Relaxed structures: Cu2ZnGeTe4

Shear strain was applied to Cu2ZnGeTe4 between [001] and [100]. The strain is the decrease of the right angle between them, in hundredths of a radian. Only the atoms relaxed in the strained cells.

Cu2ZnGeTe4 (I-42m), relaxed in SOGGA (VASP):
{"group": "I-42m", "cell": {"a": 5.967, "c": 11.804}, "sites": [["Cu", "4d", 0, 0.5, 0.25], ["Ge", "2b", 0, 0, 0.5], ["Te", "8i", 0.2499, 0.2499, 0.6339], ["Zn", "2a", 0, 0, 0]]}

Cu2ZnGeTe4 (I-42m), +1.12% shear strain between [001] and [100], relaxed in r2SCAN (VASP):
{"group": "C2", "cell": {"a": 13.356, "b": 6.025, "c": 6.025, "beta": 116.17}, "sites": [["Cu", "4c", 0.25, 0.9989, 0.7499], ["Ge", "2b", 0, 0.4994, 0.5], ["Te", "4c", 0.1324, 0.2524, 0.8809], ["Te", "4c", 0.1326, 0.7495, 0.3839], ["Zn", "2a", 0, 0.999, 0]]}

Cu2ZnGeTe4 (I-42m), +1.12% shear strain between [001] and [100], relaxed in PBEsol (VASP):
{"group": "C2", "cell": {"a": 13.233, "b": 5.994, "c": 5.994, "beta": 116.29}, "sites": [["Cu", "4c", 0.25, 0.9987, 0.7499], ["Ge", "2b", 0, 0.4994, 0.5], ["Te", "4c", 0.1337, 0.2512, 0.8834], ["Te", "4c", 0.1338, 0.7508, 0.3838], ["Zn", "2a", 0, 0.9991, 0]]}

Cu2ZnGeTe4 (I-42m), +1.12% shear strain between [001] and [100], relaxed in SOGGA (VASP):
{"group": "C2", "cell": {"a": 13.168, "b": 5.967, "c": 5.967, "beta": 116.3}, "sites": [["Cu", "4c", 0.25, 0.9987, 0.7499], ["Ge", "2b", 0, 0.4994, 0.5], ["Te", "4c", 0.1338, 0.2512, 0.8835], ["Te", "4c", 0.1339, 0.7509, 0.3839], ["Zn", "2a", 0, 0.999, 0]]}

Cu2ZnGeTe4 (I-42m), +2.25% shear strain between [001] and [100], relaxed in r2SCAN (VASP):
{"group": "C2", "cell": {"a": 13.296, "b": 6.025, "c": 6.026, "beta": 115.65}, "sites": [["Cu", "4c", 0.2499, 0.9979, 0.7499], ["Ge", "2b", 0, 0.4987, 0.5], ["Te", "4c", 0.1324, 0.2534, 0.8808], ["Te", "4c", 0.1326, 0.7504, 0.3839], ["Zn", "2a", 0, 0.9978, 0]]}

Cu2ZnGeTe4 (I-42m), +2.25% shear strain between [001] and [100], relaxed in PBEsol (VASP):
{"group": "C2", "cell": {"a": 13.173, "b": 5.994, "c": 5.994, "beta": 115.77}, "sites": [["Cu", "4c", 0.2499, 0.9975, 0.7498], ["Ge", "2b", 0, 0.4989, 0.5], ["Te", "4c", 0.1336, 0.2522, 0.8832], ["Te", "4c", 0.1339, 0.7518, 0.3837], ["Zn", "2a", 0, 0.9981, 0]]}

Cu2ZnGeTe4 (I-42m), +2.25% shear strain between [001] and [100], relaxed in SOGGA (VASP):
{"group": "C2", "cell": {"a": 13.108, "b": 5.967, "c": 5.968, "beta": 115.79}, "sites": [["Cu", "4c", 0.2499, 0.9975, 0.7499], ["Ge", "2b", 0, 0.4988, 0.5], ["Te", "4c", 0.1337, 0.2523, 0.8834], ["Te", "4c", 0.134, 0.7519, 0.3838], ["Zn", "2a", 0, 0.9978, 0]]}

Cu2ZnGeTe4 (I-42m), +3.38% shear strain between [001] and [100], relaxed in r2SCAN (VASP):
{"group": "C2", "cell": {"a": 13.235, "b": 6.025, "c": 6.026, "beta": 115.13}, "sites": [["Cu", "4c", 0.2498, 0.9972, 0.7498], ["Ge", "2b", 0, 0.4977, 0.5], ["Te", "4c", 0.1323, 0.2544, 0.881], ["Te", "4c", 0.1327, 0.7514, 0.384], ["Zn", "2a", 0, 0.9964, 0]]}

Cu2ZnGeTe4 (I-42m), +3.38% shear strain between [001] and [100], relaxed in PBEsol (VASP):
{"group": "C2", "cell": {"a": 13.112, "b": 5.994, "c": 5.995, "beta": 115.25}, "sites": [["Cu", "4c", 0.2499, 0.9965, 0.7498], ["Ge", "2b", 0, 0.498, 0.5], ["Te", "4c", 0.1336, 0.2533, 0.8832], ["Te", "4c", 0.1339, 0.7528, 0.3838], ["Zn", "2a", 0, 0.9966, 0]]}

Cu2ZnGeTe4 (I-42m), +3.38% shear strain between [001] and [100], relaxed in SOGGA (VASP):
{"group": "C2", "cell": {"a": 13.048, "b": 5.967, "c": 5.968, "beta": 115.27}, "sites": [["Cu", "4c", 0.2498, 0.9965, 0.7498], ["Ge", "2b", 0, 0.498, 0.5], ["Te", "4c", 0.1336, 0.2534, 0.8834], ["Te", "4c", 0.1341, 0.7529, 0.3839], ["Zn", "2a", 0, 0.9963, 0]]}
